Relaxed structures: Ni2Ge

Biaxial strain was applied to Ni2Ge in the (11-20) plane. Positive strain is tensile. The atoms and the rest of the lattice relaxed, so that the only stress is the imposed one.

Ni2Ge (P63/mmc), -1% biaxial strain in the (11-20) plane, relaxed in r2SCAN (our DFT code):
{"group": "Cmcm", "cell": {"a": 4.022, "b": 6.824, "c": 4.981}, "sites": [["Ge", "4c", 0, 0.3295, 0.75], ["Ni", "4a", 0, 0, 0], ["Ni", "4c", 0, 0.3353, 0.25]]}

Ni2Ge (P63/mmc), -1% biaxial strain in the (11-20) plane, relaxed in PBEsol (our DFT code):
{"group": "Cmcm", "cell": {"a": 4.015, "b": 6.813, "c": 4.96}, "sites": [["Ge", "4c", 0, 0.3296, 0.75], ["Ni", "4a", 0, 0, 0], ["Ni", "4c", 0, 0.3352, 0.25]]}

Ni2Ge (P63/mmc), -1% biaxial strain in the (11-20) plane, relaxed in r2SCAN+rVV10 (our DFT code):
{"group": "Cmcm", "cell": {"a": 4.011, "b": 6.805, "c": 4.96}, "sites": [["Ge", "4c", 0, 0.3296, 0.75], ["Ni", "4a", 0, 0, 0], ["Ni", "4c", 0, 0.3352, 0.25]]}

Ni2Ge (P63/mmc), -1% biaxial strain in the (11-20) plane, relaxed in HISS (our DFT code):
{"group": "Cmcm", "cell": {"a": 3.981, "b": 6.749, "c": 4.98}, "sites": [["Ge", "4c", 0, 0.3294, 0.75], ["Ni", "4a", 0, 0, 0], ["Ni", "4c", 0, 0.3353, 0.25]]}

Ni2Ge (P63/mmc), -1% biaxial strain in the (11-20) plane, relaxed in HSE06 (our DFT code):
{"group": "Cmcm", "cell": {"a": 4.009, "b": 6.796, "c": 5.005}, "sites": [["Ge", "4c", 0, 0.3295, 0.75], ["Ni", "4a", 0, 0, 0], ["Ni", "4c", 0, 0.3352, 0.25]]}

Ni2Ge (P63/mmc), -0.5% biaxial strain in the (11-20) plane, relaxed in r2SCAN (our DFT code):
{"group": "Cmcm", "cell": {"a": 4.001, "b": 6.859, "c": 5.006}, "sites": [["Ge", "4c", 0, 0.3314, 0.75], ["Ni", "4a", 0, 0, 0], ["Ni", "4c", 0, 0.3344, 0.25]]}

Ni2Ge (P63/mmc), -0.5% biaxial strain in the (11-20) plane, relaxed in PBEsol (our DFT code):
{"group": "Cmcm", "cell": {"a": 3.994, "b": 6.847, "c": 4.985}, "sites": [["Ge", "4c", 0, 0.3314, 0.75], ["Ni", "4a", 0, 0, 0], ["Ni", "4c", 0, 0.3343, 0.25]]}

Ni2Ge (P63/mmc), -0.5% biaxial strain in the (11-20) plane, relaxed in r2SCAN+rVV10 (our DFT code):
{"group": "Cmcm", "cell": {"a": 3.99, "b": 6.84, "c": 4.985}, "sites": [["Ge", "4c", 0, 0.3314, 0.75], ["Ni", "4a", 0, 0, 0], ["Ni", "4c", 0, 0.3343, 0.25]]}

Ni2Ge (P63/mmc), -0.5% biaxial strain in the (11-20) plane, relaxed in HISS (our DFT code):
{"group": "Cmcm", "cell": {"a": 3.958, "b": 6.783, "c": 5.005}, "sites": [["Ge", "4c", 0, 0.3314, 0.75], ["Ni", "4a", 0, 0, 0], ["Ni", "4c", 0, 0.3343, 0.25]]}

Ni2Ge (P63/mmc), -0.5% biaxial strain in the (11-20) plane, relaxed in HSE06 (our DFT code):
{"group": "Cmcm", "cell": {"a": 3.986, "b": 6.831, "c": 5.03}, "sites": [["Ge", "4c", 0, 0.3314, 0.75], ["Ni", "4a", 0, 0, 0], ["Ni", "4c", 0, 0.3342, 0.25]]}

Ni2Ge (P63/mmc), +0.5% biaxial strain in the (11-20) plane, relaxed in r2SCAN (our DFT code):
{"group": "Cmcm", "cell": {"a": 3.959, "b": 6.928, "c": 5.056}, "sites": [["Ge", "4c", 0, 0.3354, 0.75], ["Ni", "4a", 0, 0, 0], ["Ni", "4c", 0, 0.3322, 0.25]]}

Ni2Ge (P63/mmc), +0.5% biaxial strain in the (11-20) plane, relaxed in PBEsol (our DFT code):
{"group": "Cmcm", "cell": {"a": 3.952, "b": 6.916, "c": 5.035}, "sites": [["Ge", "4c", 0, 0.3354, 0.75], ["Ni", "4a", 0, 0, 0], ["Ni", "4c", 0, 0.3323, 0.25]]}

Ni2Ge (P63/mmc), +0.5% biaxial strain in the (11-20) plane, relaxed in r2SCAN+rVV10 (our DFT code):
{"group": "Cmcm", "cell": {"a": 3.948, "b": 6.909, "c": 5.035}, "sites": [["Ge", "4c", 0, 0.3353, 0.75], ["Ni", "4a", 0, 0, 0], ["Ni", "4c", 0, 0.3323, 0.25]]}

Ni2Ge (P63/mmc), +0.5% biaxial strain in the (11-20) plane, relaxed in HISS (our DFT code):
{"group": "Cmcm", "cell": {"a": 3.914, "b": 6.851, "c": 5.056}, "sites": [["Ge", "4c", 0, 0.3354, 0.75], ["Ni", "4a", 0, 0, 0], ["Ni", "4c", 0, 0.3323, 0.25]]}

Ni2Ge (P63/mmc), +0.5% biaxial strain in the (11-20) plane, relaxed in HSE06 (our DFT code):
{"group": "Cmcm", "cell": {"a": 3.942, "b": 6.899, "c": 5.08}, "sites": [["Ge", "4c", 0, 0.3353, 0.75], ["Ni", "4a", 0, 0, 0], ["Ni", "4c", 0, 0.3324, 0.25]]}

Ni2Ge (P63/mmc), +1% biaxial strain in the (11-20) plane, relaxed in r2SCAN (our DFT code):
{"group": "Cmcm", "cell": {"a": 3.937, "b": 6.962, "c": 5.082}, "sites": [["Ge", "4c", 0, 0.3376, 0.75], ["Ni", "4a", 0, 0, 0], ["Ni", "4c", 0, 0.331, 0.25]]}

Ni2Ge (P63/mmc), +1% biaxial strain in the (11-20) plane, relaxed in PBEsol (our DFT code):
{"group": "Cmcm", "cell": {"a": 3.931, "b": 6.95, "c": 5.06}, "sites": [["Ge", "4c", 0, 0.3375, 0.75], ["Ni", "4a", 0, 0, 0], ["Ni", "4c", 0, 0.3312, 0.25]]}

Ni2Ge (P63/mmc), +1% biaxial strain in the (11-20) plane, relaxed in r2SCAN+rVV10 (our DFT code):
{"group": "Cmcm", "cell": {"a": 3.927, "b": 6.943, "c": 5.06}, "sites": [["Ge", "4c", 0, 0.3374, 0.75], ["Ni", "4a", 0, 0, 0], ["Ni", "4c", 0, 0.3312, 0.25]]}

Ni2Ge (P63/mmc), +1% biaxial strain in the (11-20) plane, relaxed in HISS (our DFT code):
{"group": "Cmcm", "cell": {"a": 3.893, "b": 6.885, "c": 5.081}, "sites": [["Ge", "4c", 0, 0.3375, 0.75], ["Ni", "4a", 0, 0, 0], ["Ni", "4c", 0, 0.3313, 0.25]]}

Ni2Ge (P63/mmc), +1% biaxial strain in the (11-20) plane, relaxed in HSE06 (our DFT code):
{"group": "Cmcm", "cell": {"a": 3.92, "b": 6.934, "c": 5.106}, "sites": [["Ge", "4c", 0, 0.3373, 0.75], ["Ni", "4a", 0, 0, 0], ["Ni", "4c", 0, 0.3314, 0.25]]}

Ni2Ge (P63/mmc), +1% biaxial strain in the (11-20) plane, relaxed in LDA (SIESTA):
{"group": "Cmcm", "cell": {"a": 3.915, "b": 6.92, "c": 5.004}, "sites": [["Ge", "4c", 0, 0.337, 0.75], ["Ni", "4a", 0, 0, 0], ["Ni", "4c", 0, 0.3316, 0.25]]}

Ni2Ge (P63/mmc), +1% biaxial strain in the (11-20) plane, other dimensions held, relaxed in r2SCAN (our DFT code):
{"group": "Cmcm", "cell": {"a": 3.98, "b": 6.962, "c": 5.082}, "sites": [["Ge", "4c", 0, 0.3354, 0.75], ["Ni", "4a", 0, 0, 0], ["Ni", "4c", 0, 0.3322, 0.25]]}

Ni2Ge (P63/mmc), +1% biaxial strain in the (11-20) plane, other dimensions held, relaxed in PBEsol (our DFT code):
{"group": "Cmcm", "cell": {"a": 3.973, "b": 6.95, "c": 5.06}, "sites": [["Ge", "4c", 0, 0.3354, 0.75], ["Ni", "4a", 0, 0, 0], ["Ni", "4c", 0, 0.3322, 0.25]]}

Ni2Ge (P63/mmc), +1% biaxial strain in the (11-20) plane, other dimensions held, relaxed in r2SCAN+rVV10 (our DFT code):
{"group": "Cmcm", "cell": {"a": 3.969, "b": 6.943, "c": 5.06}, "sites": [["Ge", "4c", 0, 0.3354, 0.75], ["Ni", "4a", 0, 0, 0], ["Ni", "4c", 0, 0.3322, 0.25]]}

Ni2Ge (P63/mmc), +1% biaxial strain in the (11-20) plane, other dimensions held, relaxed in HISS (our DFT code):
{"group": "Cmcm", "cell": {"a": 3.936, "b": 6.885, "c": 5.081}, "sites": [["Ge", "4c", 0, 0.3353, 0.75], ["Ni", "4a", 0, 0, 0], ["Ni", "4c", 0, 0.3323, 0.25]]}

Ni2Ge (P63/mmc), +1% biaxial strain in the (11-20) plane, other dimensions held, relaxed in HSE06 (our DFT code):
{"group": "Cmcm", "cell": {"a": 3.963, "b": 6.934, "c": 5.106}, "sites": [["Ge", "4c", 0, 0.3353, 0.75], ["Ni", "4a", 0, 0, 0], ["Ni", "4c", 0, 0.3324, 0.25]]}
